Relaxed structures: Ta2W2S5Se3

Biaxial strain was applied to Ta2W2S5Se3 in the (100) plane. Positive strain is tensile. Indices refer to the conventional cell of the ordered crystal (Cm). The atoms and the rest of the lattice relaxed, so that the only stress is the imposed one.

Ta2W2S5Se3 (Cm), +1.5% biaxial strain in the (100) plane, relaxed in PBE+D3(BJ) (GPAW):
{"group": "Cm", "cell": {"a": 25.075, "b": 3.33, "c": 5.765, "beta": 103.08}, "sites": [["S", "2a", 0.0649, 0, 0.3994], ["S", "2a", 0.1891, 0.5, 0.0316], ["S", "2a", 0.1899, 0, 0.5199], ["S", "2a", 0.3096, 0, 0.9701], ["S", "2a", 0.4383, 0, 0.0974], ["Se", "2a", 0.0576, 0.5, 0.9008], ["Se", "2a", 0.3065, 0.5, 0.4734], ["Se", "2a", 0.4412, 0.5, 0.605], ["Ta", "2a", 0.1278, 0, 0.7973], ["Ta", "2a", 0.3739, 0.5, 0.1883], ["W", "2a", 0.1273, 0.5, 0.3008], ["W", "2a", 0.374, 0, 0.716]]}

Ta2W2S5Se3 (Cm), +3% biaxial strain in the (100) plane, relaxed in PBE+D3(BJ) (GPAW):
{"group": "Cm", "cell": {"a": 25.016, "b": 3.379, "c": 5.851, "beta": 103.33}, "sites": [["S", "2a", 0.0653, 0, 0.3994], ["S", "2a", 0.1885, 0.5, 0.0314], ["S", "2a", 0.1895, 0, 0.5188], ["S", "2a", 0.31, 0, 0.9704], ["S", "2a", 0.4379, 0, 0.0971], ["Se", "2a", 0.058, 0.5, 0.9012], ["Se", "2a", 0.3071, 0.5, 0.4743], ["Se", "2a", 0.4407, 0.5, 0.605], ["Ta", "2a", 0.1279, 0, 0.7967], ["Ta", "2a", 0.3739, 0.5, 0.1877], ["W", "2a", 0.1272, 0.5, 0.3009], ["W", "2a", 0.374, 0, 0.7171]]}

Ta2W2S5Se3 (Cm), +4.5% biaxial strain in the (100) plane, relaxed in PBE+D3(BJ) (GPAW):
{"group": "Cm", "cell": {"a": 24.939, "b": 3.428, "c": 5.936, "beta": 103.58}, "sites": [["S", "2a", 0.0656, 0, 0.3995], ["S", "2a", 0.1879, 0.5, 0.0312], ["S", "2a", 0.1891, 0, 0.5176], ["S", "2a", 0.3104, 0, 0.9707], ["S", "2a", 0.4376, 0, 0.0967], ["Se", "2a", 0.0584, 0.5, 0.9015], ["Se", "2a", 0.3076, 0.5, 0.4754], ["Se", "2a", 0.4403, 0.5, 0.6052], ["Ta", "2a", 0.128, 0, 0.7963], ["Ta", "2a", 0.3739, 0.5, 0.1874], ["W", "2a", 0.1271, 0.5, 0.3008], ["W", "2a", 0.3741, 0, 0.7178]]}

Ta2W2S5Se3 (Cm), +4.5% biaxial strain in the (100) plane, other dimensions held, relaxed in PBE+D3(BJ) (GPAW):
{"group": "Cm", "cell": {"a": 25.191, "b": 3.428, "c": 5.936, "beta": 103.38}, "sites": [["S", "2a", 0.0663, 0, 0.4006], ["S", "2a", 0.1874, 0.5, 0.0305], ["S", "2a", 0.1885, 0, 0.5174], ["S", "2a", 0.311, 0, 0.9713], ["S", "2a", 0.4369, 0, 0.0955], ["Se", "2a", 0.059, 0.5, 0.9027], ["Se", "2a", 0.3082, 0.5, 0.4758], ["Se", "2a", 0.4396, 0.5, 0.6041], ["Ta", "2a", 0.128, 0, 0.7967], ["Ta", "2a", 0.3739, 0.5, 0.1872], ["W", "2a", 0.1272, 0.5, 0.301], ["W", "2a", 0.374, 0, 0.7173]]}
